Relaxed structures: GaAl6PAs6

One point defect at a time was put into GaAl6PAs6: Al vacancy (site 3 of 6); Ga interstitial. The perfect cell has 28 atoms. Its lattice was held, and the atoms relaxed.

A neutral Al vacancy (site 3 of 6) in GaAl6PAs6 (Imm2), 28-atom cell, relaxed in PBE (VASP):
27
Lattice="4.0352 4.0352 0 4.0352 -4.0352 0 -2.0176 -2.0176 -19.9188" pbc="T T T"
Al 2.018 -2.018 -19.837
Al 2.018 2.018 -19.838
P 0 -2.018 -18.495
P 4.036 -2.017 -18.495
Al 0 0 -17.149
Al 4.035 0 -17.149
As 2.018 -4.033 -15.704
As 2.017 -0.002 -15.704
Al 2.018 2.018 -14.252
Al 2.018 -2.018 -14.246
As 0.001 -2.018 -12.805
As 4.034 -2.018 -12.805
Al 0 0 -11.321
Al 4.035 0 -11.321
As 2.018 0.028 -9.888
As 6.053 -0.028 -9.888
Al 2.018 -2.018 -8.519
As 4.111 -2.018 -7.201
As 3.96 2.018 -7.201
Ga 0 0 -5.761
Ga 4.035 0 -5.761
As 2.018 -0.011 -4.263
As 6.053 0.011 -4.263
Al 2.018 -2.018 -2.815
Al 2.018 2.018 -2.826
As 4.038 -2.017 -1.368
As 4.033 2.017 -1.368

A neutral Ga interstitial in GaAl6PAs6 (Imm2), 28-atom cell, relaxed in PBE (VASP):
29
Lattice="4.0352 4.0352 0 4.0352 -4.0352 0 -2.0176 -2.0176 -19.9188" pbc="T T T"
Al 2.086 -1.968 -19.764
Al -1.95 -1.985 -19.74
P 0.073 -1.964 -18.449
P 4.098 -1.965 -18.448
Al 0.064 0.054 -17.143
Al 4.101 0.055 -17.143
As 2.082 -3.976 -15.729
As 2.08 0.061 -15.731
Al 2.077 -1.955 -14.317
Al 6.111 -1.957 -14.316
As 0.057 -1.957 -12.902
As 4.093 -1.945 -12.9
Al 4.07 -3.969 -11.5
Al 4.088 0.069 -11.475
As 2.075 -3.941 -10.057
As 2.046 0.091 -10.077
Al 2.151 -1.891 -8.626
Al 6.109 -1.943 -8.63
As 4.121 1.908 -7.182
As 4.144 -2.067 -7.141
Ga 6.648 0.016 -6.692
Ga 3.905 -0.124 -5.663
Ga 4.049 2.645 -4.639
As 1.977 0.107 -4.167
As 5.935 0.086 -4.133
Al 2.141 -1.889 -2.689
Al 2.089 2.077 -2.685
As 4.127 2.072 -1.262
As 4.124 -1.992 -1.24
